Trigonal Hf2Si3C5 from first principles

Hf2Si3C5 was built from Ti2Si3C5 (P3m1; itself made from SiC by substitution) by replacing Ti by Hf.

How was it computed?
Our DFT code relaxed the cell in PBE, with our DFT code's soft PAW datasets, plane waves to 420 eV, Gaussian smearing of 0.1 eV. That geometry also served for the hybrid HSE06+D3(BJ) (our DFT code). A copy was also relaxed with the machine-learned potential MACE-MPA-0.

Computing times, on virtual CPUs of a shared Intel Xeon (Granite Rapids) server
Method | k-points | One run
PBE (our DFT code) | 13×13×3 | 88 s on 1 CPU
TPSS (VASP) | 13×13×3 | not given
HSE06+D3(BJ) (our DFT code) | 7×7×2 | 2.7 min on 2 CPUs
MACE-MPA-0 | n/a | under 1 s on 1 CPU
One run is the wall time to compute the 10-atom cell from scratch, at fixed geometry with those k-points, plus any analysis of its bands, orbitals and charges, which differs between methods.

A machine-learned potential finds that this structure, once disturbed, distorts and gains at least 181 meV per atom. The HSE06+D3(BJ) k-mesh misses a band edge, which was reached by a step of 0.20 eV along the PBE bands. The formation energy's elemental references include diamond-cubic C. In PBE, the conduction edge lies off the points of symmetry and was only roughly located, which at times puts the electron mass 10% or more off. In PBE, the valence edge lies off the points of symmetry and was only roughly located, which at times puts the hole mass 10% or more off.

What does the calculation predict?
Band gap (eV): PBE gives 1.03, HSE06+D3(BJ) gives 1.66
Formation energy (eV/atom): PBE gives −0.117, MACE-MPA-0 gives −0.128
Volume per atom (Å³): PBE gives 12.68, MACE-MPA-0 gives 12.69
Harmonic-mean electron mass (m_e): PBE gives 0.610
Harmonic-mean hole mass (m_e): PBE gives 0.98

In PBE the gap is indirect; the conduction edge is mainly Hf d.

What is known of its stability?
At 0 K, MACE-MPA-0 finds it unstable against strain.

Where are the atoms?
The crystal is trigonal (P3m1). Its primitive cell in POSCAR format:
Hf2Si3C5
1.0
3.2747 0 0
-1.6373 2.836 0
0 0 13.6584
C Si Hf
5 3 2
Direct
0 0 0.9214
0.6667 0.3333 0.3762
0.3333 0.6667 0.1477
0 0 0.5585
0.3333 0.6667 0.7422
0 0 0.4175
0 0 0.7853
0.3333 0.6667 0.6015
0.3333 0.6667 0.9876
0.6667 0.3333 0.212

Hf has 4 C at 2.08 to 2.24 Å; Si has 4 C at 1.86 to 1.98 Å.